Relaxed structures: La6Ir2PtNi

One point defect at a time was put into La6Ir2PtNi: Ir vacancy (next to 6 La and 1 Ni); H interstitial. The perfect cell has 30 atoms. Its lattice was held, and the atoms relaxed.

La6Ir2PtNi (R3), relaxed in r2SCAN:
{"group": "R3", "cell": {"a": 7.21, "c": 19.938}, "sites": [["Ir", "3a", 0, 0, 0.0776], ["Ir", "3a", 0, 0, 0.5795], ["La", "9b", 0.0002, 0.3423, 0.9998], ["La", "9b", 0.0034, 0.6757, 0.1654], ["Ni", "3a", 0, 0, 0.4239], ["Pt", "3a", 0, 0, 0.9184]]}

La6Ir2PtNi (R3), relaxed in r2SCAN+rVV10:
{"group": "R3", "cell": {"a": 7.152, "c": 19.733}, "sites": [["Ir", "3a", 0, 0, 0.0748], ["Ir", "3a", 0, 0, 0.5763], ["La", "9b", 0.0011, 0.3513, 0.9997], ["La", "9b", 0.0133, 0.672, 0.8318], ["Ni", "3a", 0, 0, 0.4277], ["Pt", "3a", 0, 0, 0.9215]]}

A neutral Ir vacancy (next to 6 La and 1 Ni) in La6Ir2PtNi (R3), 30-atom cell, relaxed in r2SCAN:
29
Lattice="3.6052 -6.2445 0 -3.6052 -6.2445 0 0 0 -19.9385" pbc="T T T"
La -1.241 -10.338 -19.928
La 2.363 -8.394 -19.928
La -1.122 -6.246 -19.928
Ir 0 0 -18.386
Ni 0 -8.326 -18.12
La 1.172 -10.45 -16.647
La -2.426 -8.279 -16.647
La 1.253 -6.249 -16.647
Ir 0 -8.326 -15.078
Pt 0 -4.163 -14.909
La -1.133 -10.367 -13.301
La 2.334 -8.287 -13.301
La -1.201 -6.324 -13.301
Ir 0 -4.163 -11.709
Ni 0 0 -11.587
La 1.187 -6.19 -10.063
La -2.349 -4.177 -10.063
La 1.162 -2.121 -10.063
Pt 0 -8.326 -8.324
La -1.116 -6.196 -6.576
La 2.319 -4.113 -6.576
La -1.202 -2.18 -6.576
Ir 0 -8.326 -5.066
Ni 0 -4.163 -4.837
La 1.189 -10.392 -3.327
La -2.384 -8.323 -3.327
La 1.194 -6.263 -3.327
Ir 0 -4.163 -1.735
Pt 0 0 -1.574

A neutral Ir vacancy (next to 6 La and 1 Ni) in La6Ir2PtNi (R3), 30-atom cell, relaxed in PBEsol:
29
Lattice="3.553 -6.154 0 -3.553 -6.154 0 0 0 -19.5217" pbc="T T T"
Ir 0 0 -18.048
Ni 0 -8.205 -17.693
La 1.252 -6.11 -16.301
La -2.364 -4.183 -16.301
La 1.113 -2.015 -16.301
Ir 0 -8.205 -14.805
Pt 0 -4.103 -14.531
La -1.065 -10.223 -13.009
La 2.28 -8.119 -13.009
La -1.214 -6.274 -13.009
Ir 0 -4.103 -11.494
Ni 0 0 -11.302
La 1.145 -6.109 -9.828
La -2.31 -4.091 -9.828
La 1.165 -2.108 -9.828
Pt 0 -8.205 -8.08
La -1.149 -6.044 -6.456
La 2.256 -4.127 -6.456
La -1.107 -2.137 -6.456
Ir 0 -8.205 -5.048
Ni 0 -4.103 -4.688
La 1.117 -10.237 -3.279
La -2.318 -8.157 -3.279
La 1.201 -6.222 -3.279
Ir 0 -4.103 -1.764
Pt 0 0 -1.503
La -1.243 -10.14 0
La 2.297 -8.315 0
La -1.054 -6.161 0

A neutral Ir vacancy (next to 6 La and 1 Ni) in La6Ir2PtNi (R3), 30-atom cell, relaxed in r2SCAN+rVV10:
29
Lattice="3.5762 -6.1942 0 -3.5762 -6.1942 0 0 0 -19.7327" pbc="T T T"
Ir 0 0 -18.252
Ni 0 -8.259 -17.867
La 1.269 -6.145 -16.479
La -2.38 -4.221 -16.479
La 1.111 -2.023 -16.479
Ir 0 -8.259 -14.985
Pt 0 -4.129 -14.691
La -1.068 -10.287 -13.16
La 2.291 -8.17 -13.16
La -1.223 -6.32 -13.16
Ir 0 -4.129 -11.629
Ni 0 0 -11.426
La 1.145 -6.153 -9.946
La -2.325 -4.11 -9.946
La 1.18 -2.126 -9.946
Pt 0 -8.259 -8.162
La -1.161 -6.082 -6.514
La 2.272 -4.158 -6.514
La -1.111 -2.148 -6.514
Ir 0 -8.259 -5.1
Ni 0 -4.129 -4.714
La 1.116 -10.301 -3.306
La -2.327 -8.205 -3.306
La 1.21 -6.271 -3.306
Ir 0 -4.129 -1.791
Pt 0 0 -1.509
La -1.255 -10.199 0
La 2.308 -8.375 0
La -1.053 -6.202 0

A neutral H interstitial in La6Ir2PtNi (R3), 30-atom cell, relaxed in r2SCAN:
31
Lattice="3.6052 -6.2445 0 -3.6052 -6.2445 0 0 0 -19.9385" pbc="T T T"
Ir 0 0 -18.401
Ni 0 -8.326 -18.161
La 1.16 -10.438 -16.651
La -2.409 -8.274 -16.651
La 1.249 -6.265 -16.651
Ir 0 -8.326 -15.037
Pt 0 -4.163 -14.915
La -1.142 -10.401 -13.29
La 2.368 -8.277 -13.29
La -1.226 -6.299 -13.29
Ir 0 -4.163 -11.726
Ni 0 0 -11.451
La 1.152 -6.217 -9.986
La -2.355 -4.134 -9.986
La 1.203 -2.138 -9.986
Ir 0 0 -8.504
Pt 0 -8.326 -8.178
La -1.32 -6.194 -6.607
La 2.419 -4.291 -6.607
La -1.099 -2.004 -6.607
Ir 0 -8.326 -5.092
H 0 0 -5.013
Ni 0 -4.163 -4.833
La 1.155 -10.424 -3.386
La -2.394 -8.277 -3.386
La 1.24 -6.277 -3.386
Ir 0 -4.163 -1.814
Pt 0 0 -1.526
La -1.104 -6.22 -0.006
La 2.334 -4.09 -0.006
La -1.23 -2.178 -0.006

A neutral H interstitial in La6Ir2PtNi (R3), 30-atom cell, relaxed in PBEsol:
31
Lattice="3.553 -6.154 0 -3.553 -6.154 0 0 0 -19.5217" pbc="T T T"
Ir 0 0 -18.05
Ni 0 -8.205 -17.723
La 1.246 -6.129 -16.304
La -2.378 -4.169 -16.304
La 1.131 -2.01 -16.304
Ir 0 -8.205 -14.768
Pt 0 -4.103 -14.546
La -1.069 -10.261 -13.014
La 2.315 -8.104 -13.014
La -1.245 -6.251 -13.014
Ir 0 -4.103 -11.528
Ni 0 0 -11.181
La 1.096 -6.131 -9.783
La -2.304 -4.038 -9.783
La 1.208 -2.139 -9.783
Ir 0 0 -8.345
Pt 0 -8.205 -7.977
La -1.312 -6.057 -6.472
La 2.348 -4.262 -6.472
La -1.036 -1.99 -6.472
Ir 0 -8.205 -5.02
H 0 0 -4.9
Ni 0 -4.103 -4.691
La 1.097 -10.277 -3.319
La -2.343 -8.12 -3.319
La 1.246 -6.219 -3.319
Ir 0 -4.103 -1.806
Pt 0 0 -1.464
La -1.041 -6.142 -0.007
La 2.286 -3.984 -0.007
La -1.246 -2.182 -0.007

A neutral H interstitial in La6Ir2PtNi (R3), 30-atom cell, relaxed in r2SCAN+rVV10:
31
Lattice="3.5762 -6.1942 0 -3.5762 -6.1942 0 0 0 -19.7327" pbc="T T T"
Ir 0 0 -18.25
Ni 0 -8.259 -17.9
La 1.261 -6.164 -16.479
La -2.392 -4.205 -16.479
La 1.131 -2.02 -16.479
Ir 0 -8.259 -14.937
Pt 0 -4.129 -14.702
La -1.072 -10.326 -13.156
La 2.326 -8.153 -13.156
La -1.255 -6.297 -13.156
Ir 0 -4.129 -11.658
Ni 0 0 -11.287
La 1.096 -6.166 -9.888
La -2.312 -4.061 -9.888
La 1.215 -2.162 -9.888
Ir 0 0 -8.446
Pt 0 -8.259 -8.062
La -1.317 -6.09 -6.549
La 2.356 -4.289 -6.549
La -1.039 -2.009 -6.549
Ir 0 -8.259 -5.083
H 0 0 -4.955
Ni 0 -4.129 -4.729
La 1.099 -10.333 -3.347
La -2.346 -8.174 -3.347
La 1.246 -6.27 -3.347
Ir 0 -4.129 -1.832
Pt 0 0 -1.478
La -1.043 -6.183 -0.007
La 2.3 -4.006 -0.007
La -1.257 -2.199 -0.007
